Crystal record: CsNi2As6O18 (Cm)

The starting structure is that of CsMn2P6O18 (Cm), with Mn replaced by Ni, and P replaced by As.

VASP relaxed the atoms and the lattice in PBE+U, with PBE PAW potentials (O, Ni_pv, As, Cs_sv), a 520 eV cutoff, Gaussian smearing of 0.05 eV, U = 6.2 eV on Ni d and 3×3×4 k-points along the computed cell's own vectors. r2SCAN was run once at that geometry, with no U, from the same starting spins. The spins are collinear and spin–orbit coupling is left out, so no moment has an orbital part. An atom's moment is the part within a sphere round it, so the atoms' moments needn't add up to the cell's. In a test, such moments on V to Ni lay typically 0.2 to 0.4 μB from measured ordered moments. In a test, a search of spin orders like the one below ended with antiparallel spins for three in four known antiferromagnets, and with parallel ones for seven in eight ferromagnets.

Computing times, on virtual CPUs of a shared Intel Xeon server
Method | k-points | Work | Runs | Total CPU time
PBE+U (VASP) | 3×3×4 | 1 cell of 27 atoms, relaxed | 22 | 17 h
r2SCAN (VASP) | 3×3×4 | 1 cell of 27 atoms, fixed geometry | 1 | 4.3 h
A total includes any relaxation, mostly from another method's geometry, and further runs for band edges, spin states, other properties or references, whose cells and meshes can differ.

In a metal, r2SCAN tends to overstate moments. The PBE+U formation energy is against the pure elements, each relaxed by the same method but with no U on Ni. It includes the fitted corrections of Wang et al. (2021) that the Materials Project uses: −0.687 eV for each O and −2.541 eV for each Ni. In a test on known compounds, such values lay typically 0.05 eV per atom from measured enthalpies, and over 0.18 in one case of ten. It doesn't show whether the crystal is stable against other compounds.

The crystal is monoclinic, Cm (No. 8), with a = 10.749 Å, b = 13.953 Å, c = 6.591 Å, β = 109.8°. These and the sites are of the conventional cell, and the computed one has 27 atoms.

Element | Site | Position | Spin moment in PBE+U (μB) | Spin moment in r2SCAN (μB)
O | 2a | 0.3618, 0, 0.0736 | 0.01 | 0.02
O | 2a | 0.6366, 0, 0.9276 | 0.01 | 0.02
O | 4b | 0.3663, 0.1391, 0.3775 | 0.00 | 0.00
O | 4b | 0.1301, 0.3613, 0.6211 | 0.00 | 0.00
O | 4b | 0.3505, 0.1869, 0.9378 | −0.02 | 0.09
O | 4b | 0.1499, 0.3133, 0.0648 | −0.01 | 0.08
O | 4b | 0.1304, 0.1035, 0.0321 | −0.06 | 0.09
O | 4b | 0.3669, 0.3969, 0.9580 | −0.05 | 0.08
O | 4b | 0.4606, 0.2892, 0.6795 | −0.04 | 0.07
O | 4b | 0.0351, 0.2080, 0.3221 | −0.04 | 0.07
Ni | 4b | 0.4995, 0.2842, 0.0015 | 1.71 | 1.92
As | 4b | 0.2947, 0.1157, 0.0934 | 0.01 | 0.01
As | 4b | 0.2035, 0.3842, 0.9061 | 0.01 | 0.01
As | 4b | 0.4985, 0.2211, 0.4993 | 0.01 | 0.01
Cs | 2a | 0.9732, 0, 0.5448 | 0.00 | 0.00

Property | Method and value
Net spin moment of the 27-atom cell | PBE+U gives 3.00 μB, r2SCAN gives 5.00 μB
Formation energy | PBE+U gives −1.587 eV/atom
Volume | PBE+U gives 17.22 Å³ per atom

In PBE+U the state given has parallel spins, and no gap or one of under 0.1 eV. Its spins started with sizes of 3 μB on Ni. The crystal was first relaxed from a start with parallel spins, and one other pattern of signs was then tried at that geometry. The first state is the one given. The other had antiparallel spins that cancel, and lay 23 meV per atom of Ni above it. An order that wasn't tried may lie lower. The relaxation kept the symmetry of the atoms and their starting spins. Any distortions of under 0.02 Å were then averaged out. r2SCAN reached another spin state than PBE+U did.